Relaxed structures: MgCd3Hg3Te7

One point defect at a time was put into MgCd3Hg3Te7: Te vacancy (site 5 of 7); Te-on-Hg antisite (site 3 of 3). The perfect cell has 42 atoms. Its lattice was held, and the atoms relaxed.

MgCd3Hg3Te7 (Cm), relaxed in PBEsol:
{"group": "Cm", "cell": {"a": 7.962, "b": 4.597, "c": 26.283, "beta": 95.8}, "sites": [["Cd", "2a", 0.143, 0, 0.4289], ["Cd", "2a", 0.2141, 0.5, 0.1423], ["Cd", "2a", 0.4997, 0.5, 0.9992], ["Hg", "2a", 0.2854, 0, 0.8562], ["Hg", "2a", 0.3575, 0.5, 0.5726], ["Hg", "2a", 0.4285, 0, 0.2858], ["Mg", "2a", 0.0711, 0.5, 0.7133], ["Te", "2a", 0.0357, 0, 0.1069], ["Te", "2a", 0.1068, 0.5, 0.8202], ["Te", "2a", 0.1788, 0, 0.5364], ["Te", "2a", 0.2499, 0.5, 0.2498], ["Te", "2a", 0.3213, 0, 0.964], ["Te", "2a", 0.3936, 0.5, 0.6807], ["Te", "2a", 0.4646, 0, 0.3936]]}

A neutral Te vacancy (site 5 of 7) in MgCd3Hg3Te7 (Cm), 42-atom cell, relaxed in PBEsol:
41
Lattice="-0.0001 7.9622 0 -6.8955 -3.981 0 0.0002 -2.6542 26.1487" pbc="T T T"
Cd -4.535 -0.024 0.054
Cd -6.845 3.944 0.05
Cd -2.209 3.936 0.088
Te -4.525 -2.695 1.003
Te -6.812 1.309 1.069
Te -2.239 1.273 1.067
Hg -4.477 -2.717 3.801
Hg -2.266 1.178 3.895
Hg -6.74 1.387 3.897
Te -6.819 -1.363 4.686
Te -2.204 -1.455 4.953
Te -4.43 2.648 4.96
Mg -6.24 -1.7 7.325
Mg -2.176 -1.467 7.801
Mg -4.404 2.63 7.81
Te -6.762 -4.084 8.562
Te -4.437 -0.057 8.562
Hg -2.598 4.159 9.79
Hg -4.778 0.09 11.593
Hg -0.173 0.109 11.593
Te -2.479 1.683 11.919
Te -0.401 5.281 11.914
Te -4.576 -2.67 12.031
Cd -0.193 5.335 14.747
Cd -4.666 -2.621 14.84
Cd -2.423 1.468 14.751
Te -2.408 -1.206 15.763
Te -4.764 2.677 15.76
Te -0.092 2.701 15.768
Hg -2.351 -1.28 18.583
Hg -4.67 2.661 18.578
Hg -0.067 2.688 18.588
Te -4.655 0.02 19.599
Te -0.051 0.032 19.59
Te -2.37 4.012 19.566
Cd -4.591 0.003 22.417
Cd -0.002 0 22.403
Cd -2.302 3.973 22.387
Te -4.592 -2.659 23.385
Te -2.287 1.325 23.408
Te -0.003 5.304 23.381

A neutral Te-on-Hg antisite (site 3 of 3) in MgCd3Hg3Te7 (Cm), 42-atom cell, relaxed in PBEsol:
42
Lattice="-0.0001 7.9622 0 -6.8955 -3.981 0 0.0002 -2.6542 26.1487" pbc="T T T"
Te -4.591 -2.652 0.69
Te -2.291 1.328 0.69
Te -6.888 1.331 1.127
Hg -4.596 -2.672 3.413
Hg -2.29 1.31 3.413
Te -6.892 -1.634 4.788
Te -2.553 -1.193 4.785
Te -4.342 2.785 4.782
Te 0 5.293 4.81
Mg -2.292 -1.332 7.577
Mg -4.622 2.647 7.572
Mg -0.008 2.678 7.576
Te -4.596 -0.001 8.402
Te -0.008 0.014 8.398
Te -2.317 3.979 8.398
Hg -4.607 0.006 11.222
Hg -0.006 -0.005 11.217
Hg -2.301 3.987 11.218
Te -4.604 -2.652 12.14
Te -2.303 1.33 12.14
Te -0.007 5.311 12.152
Cd -4.601 -2.651 14.942
Cd -2.299 1.33 14.942
Cd -0.003 5.309 14.954
Te -2.303 -1.324 15.84
Te -4.597 2.657 15.84
Te -0.002 2.654 15.847
Hg -6.893 -1.325 18.661
Hg -2.298 -1.323 18.651
Hg -4.594 2.658 18.651
Te -6.893 -3.981 19.572
Te -4.593 0.005 19.573
Te -2.297 3.986 19.573
Cd -6.89 -3.972 22.371
Cd -4.597 -0.003 22.373
Cd -2.287 3.978 22.372
Te -4.589 -2.655 23.277
Te -6.89 1.331 23.273
Te -2.295 1.327 23.278
Cd -4.746 -2.561 26.077
Cd -6.888 1.149 26.073
Cd -2.135 1.42 26.079
